Relaxed structures: CdZnSnGeO6

In CdZnSnGeO6, every Sn atom was replaced by Si or Pb. Each began in the structure of CdZnSnGeO6, and the atoms and the lattice relaxed within its symmetry.

CdZnPbGeO6 (R3), held on the lattice of CdZnSnGeO6, relaxed in PBEsol (VASP):
{"group": "R3", "cell": {"a": 5.26, "c": 14.329}, "sites": [["Cd", "3a", 0, 0, 0.6374], ["Ge", "3a", 0, 0, 0.1525], ["O", "9b", 0.0306, 0.3481, 0.7536], ["O", "9b", 0.0684, 0.6776, 0.9113], ["Pb", "3a", 0, 0, 0.8506], ["Zn", "3a", 0, 0, 0.3648]]}
